Relaxed structures: Nb5CrMn4

Films of Nb5CrMn4 were cut with (110) or (101) faces. Each has the bulk's composition, and bare surfaces. Indices refer to the conventional cell of the ordered crystal (P4/mmm). On the cubic axes of the simpler crystal in which Cr and Mn aren't told apart, (110) is of the type {110} and (101) is of the type {510}. The in-plane lattice was held at the bulk's, and all atoms relaxed.

Nb5CrMn4 (P4/mmm), spin-polarized, relaxed in r2SCAN+rVV10:
{"group": "P4/mmm", "cell": {"a": 3.052, "c": 15.289}, "sites": [["Cr", "1d", 0.5, 0.5, 0.5], ["Mn", "2h", 0.5, 0.5, 0.0993], ["Mn", "2h", 0.5, 0.5, 0.2978], ["Nb", "1a", 0, 0, 0], ["Nb", "2g", 0, 0, 0.1989], ["Nb", "2g", 0, 0, 0.3979]]}

The (110) surface of Nb5CrMn4 (P4/mmm), 8.6 Å film, spin-polarized, relaxed in r2SCAN+rVV10:
40
Lattice="15.29 0 0 0 4.3159 0 0 0 19.4341" pbc="T T F"
Nb 0 2.158 6.411
Nb 3.058 2.158 6.407
Nb 6.142 2.158 6.365
Nb 9.148 2.158 6.365
Nb 12.232 2.158 6.407
Mn 1.527 0 6.503
Mn 4.568 0 6.494
Cr 7.645 0 6.511
Mn 10.722 0 6.494
Mn 13.763 0 6.503
Nb 6.098 0 8.647
Nb 9.192 0 8.647
Mn 1.523 2.158 8.593
Mn 4.565 2.158 8.586
Cr 7.645 2.158 8.587
Mn 10.725 2.158 8.586
Mn 13.767 2.158 8.593
Nb 0 0 8.661
Nb 3.043 0 8.661
Nb 12.247 0 8.661
Mn 1.523 0 10.842
Mn 4.565 0 10.848
Cr 7.645 0 10.847
Mn 10.725 0 10.848
Mn 13.767 0 10.842
Nb 0 2.158 10.773
Nb 3.043 2.158 10.773
Nb 6.098 2.158 10.787
Nb 9.192 2.158 10.787
Nb 12.247 2.158 10.773
Mn 1.527 2.158 12.931
Mn 4.568 2.158 12.94
Cr 7.645 2.158 12.923
Mn 10.722 2.158 12.94
Mn 13.763 2.158 12.931
Nb 0 0 13.023
Nb 3.058 0 13.027
Nb 12.232 0 13.027
Nb 6.142 0 13.069
Nb 9.148 0 13.069

The (101) surface of Nb5CrMn4 (P4/mmm), 11.9 Å film, spin-polarized, relaxed in r2SCAN:
40
Lattice="15.634 0 0 0 3.0597 0 0 0 24.3054" pbc="T T F"
Mn 1.265 1.53 6.256
Nb 9.483 0 6.568
Mn 4.257 1.53 6.839
Nb 12.087 0 7.091
Cr 7.293 1.53 7.513
Nb 14.943 0 7.668
Nb 2.356 0 8.251
Mn 10.299 1.53 8.313
Nb 5.388 0 8.854
Mn 13.244 1.53 8.892
Mn 0.57 1.53 9.431
Nb 8.442 0 9.479
Mn 3.563 1.53 10.026
Nb 11.45 0 10.094
Cr 6.616 1.53 10.615
Nb 14.431 0 10.66
Nb 1.806 0 11.236
Mn 9.654 1.53 11.278
Nb 4.814 0 11.848
Mn 12.638 1.53 11.879
Mn 15.632 1.53 12.426
Nb 7.822 0 12.458
Mn 2.982 1.53 13.027
Nb 10.83 0 13.069
Nb 13.839 0 13.645
Cr 6.02 1.53 13.691
Nb 1.186 0 14.211
Mn 9.073 1.53 14.279
Nb 4.193 0 14.827
Mn 12.066 1.53 14.875
Mn 15.026 1.53 15.413
Nb 7.248 0 15.451
Mn 2.337 1.53 15.993
Nb 10.28 0 16.055
Nb 13.326 0 16.637
Cr 5.343 1.53 16.792
Nb 0.549 0 17.215
Mn 8.379 1.53 17.467
Nb 3.153 0 17.738
Mn 11.371 1.53 18.049

The (101) surface of Nb5CrMn4 (P4/mmm), 11.9 Å film, spin-polarized, relaxed in PBEsol:
40
Lattice="15.4874 0 0 0 3.0331 0 0 0 24.3054" pbc="T T F"
Mn 1.22 1.517 6.479
Nb 8.866 0 6.656
Mn 4.193 1.517 6.902
Nb 11.845 0 7.222
Nb 14.815 0 7.677
Cr 7.266 1.517 7.686
Nb 2.382 0 8.259
Mn 10.13 1.517 8.345
Nb 5.423 0 8.777
Mn 13.069 1.517 8.878
Mn 0.566 1.517 9.423
Nb 8.37 0 9.581
Mn 3.557 1.517 9.994
Nb 11.321 0 10.151
Cr 6.559 1.517 10.649
Nb 14.289 0 10.657
Nb 1.784 0 11.204
Mn 9.56 1.517 11.355
Nb 4.775 0 11.773
Mn 12.524 1.517 11.898
Mn 15.481 1.517 12.407
Nb 7.742 0 12.533
Mn 2.957 1.517 12.95
Nb 10.734 0 13.102
Nb 13.716 0 13.649
Cr 5.958 1.517 13.656
Nb 1.196 0 14.154
Mn 8.96 1.517 14.312
Nb 4.148 0 14.725
Mn 11.952 1.517 14.882
Mn 14.936 1.517 15.428
Nb 7.094 0 15.529
Nb 10.135 0 16.046
Mn 2.387 1.517 15.96
Nb 13.19 0 16.628
Cr 5.251 1.517 16.619
Nb 0.672 0 17.083
Mn 8.324 1.517 17.403
Nb 3.651 0 17.649
Mn 11.298 1.517 17.827

The (101) surface of Nb5CrMn4 (P4/mmm), 11.9 Å film, spin-polarized, relaxed in r2SCAN+rVV10:
40
Lattice="15.5916 0 0 0 3.0518 0 0 0 24.3054" pbc="T T F"
Mn 1.261 1.526 6.266
Nb 9.452 0 6.575
Mn 4.249 1.526 6.843
Nb 12.058 0 7.096
Cr 7.275 1.526 7.526
Nb 14.901 0 7.672
Nb 2.351 0 8.257
Mn 10.27 1.526 8.322
Nb 5.374 0 8.858
Mn 13.206 1.526 8.9
Mn 0.569 1.526 9.437
Nb 8.42 0 9.485
Mn 3.555 1.526 10.03
Nb 11.419 0 10.099
Cr 6.598 1.526 10.619
Nb 14.392 0 10.663
Nb 1.801 0 11.237
Mn 9.627 1.526 11.281
Nb 4.801 0 11.847
Mn 12.603 1.526 11.88
Mn -0.002 1.526 12.425
Nb 7.8 0 12.458
Mn 2.975 1.526 13.024
Nb 10.8 0 13.068
Nb 13.801 0 13.642
Cr 6.003 1.526 13.687
Nb 1.183 0 14.207
Mn 9.047 1.526 14.275
Nb 4.182 0 14.82
Mn 12.032 1.526 14.868
Nb 7.227 0 15.447
Mn 14.987 1.526 15.406
Nb 10.251 0 16.048
Mn 2.331 1.526 15.984
Nb 13.292 0 16.633
Cr 5.327 1.526 16.779
Nb 0.543 0 17.209
Mn 8.352 1.526 17.462
Nb 3.15 0 17.73
Mn 11.34 1.526 18.04
